Pd3Ni3Si2 (Pmmm)

The starting structure is that of Ni3Fe (Pm-3m), with Fe replaced by Si and half of the Ni replaced by Pd in one ordered arrangement.

Structure relaxed by PBEsol in the program Quantum ESPRESSO. Relaxed separately: the machine-learned potential SevenNet-l3i5.

Computing times, on virtual CPUs of a shared server
Method | k-points | One run
PBEsol (Quantum ESPRESSO) | 10×10×5 | 3.8 min on 8 CPUs
rSCAN (VASP) | 10×10×5 | not given
SevenNet-l3i5 | n/a | under 1 s on 1 CPU
One run is the wall time to compute the 8-atom cell from scratch, at fixed geometry with those k-points, plus any analysis of its bands, orbitals and charges, which differs between methods.

A machine-learned potential finds that this structure, once disturbed, distorts and gains at least 59 meV per atom. The density of states is a broadened average over interpolated bands, and can be 20% or more from the value at the Fermi level itself. The orbitals' densities at the program's own Fermi level add up to more than the PBEsol density of states. Two such values in three are over 10% too low, and some by half. The properties listed below are for a state with no moment on Ni.

data_Pd3Ni3Si2
_symmetry_space_group_name_H-M 'Pmmm'
_symmetry_Int_Tables_number 47
_cell_length_a 3.598
_cell_length_b 3.68
_cell_length_c 7.377
_cell_angle_alpha 90
_cell_angle_beta 90
_cell_angle_gamma 90
loop_
_atom_site_label
_atom_site_fract_x
_atom_site_fract_y
_atom_site_fract_z
Si1 0 0 0.2626
Ni1 0 0.5 0
Ni2 0.5 0 0.5
Ni3 0 0.5 0.5
Pd1 0.5 0.5 0.2584
Pd2 0.5 0 0

Property | Method and value
Formation energy (eV/atom) | PBEsol gives −0.436, SevenNet-l3i5 gives −0.399
Volume per atom (Å³) | PBEsol gives 12.21, SevenNet-l3i5 gives 12.77
Bulk modulus (GPa) | SevenNet-l3i5 gives 190
Density of states at E_F (states/eV per atom) | PBEsol gives 0.39

It has no band gap in PBEsol, and the states at the Fermi level are mainly Ni d and Pd d. Local-orbital BLYP in the program SIESTA disagrees on the formation energy, giving −0.216 eV/atom.

At 0 K, SevenNet-l3i5 finds it unstable, with imaginary vibration in a supercell of 32 atoms (down to 91i cm⁻¹).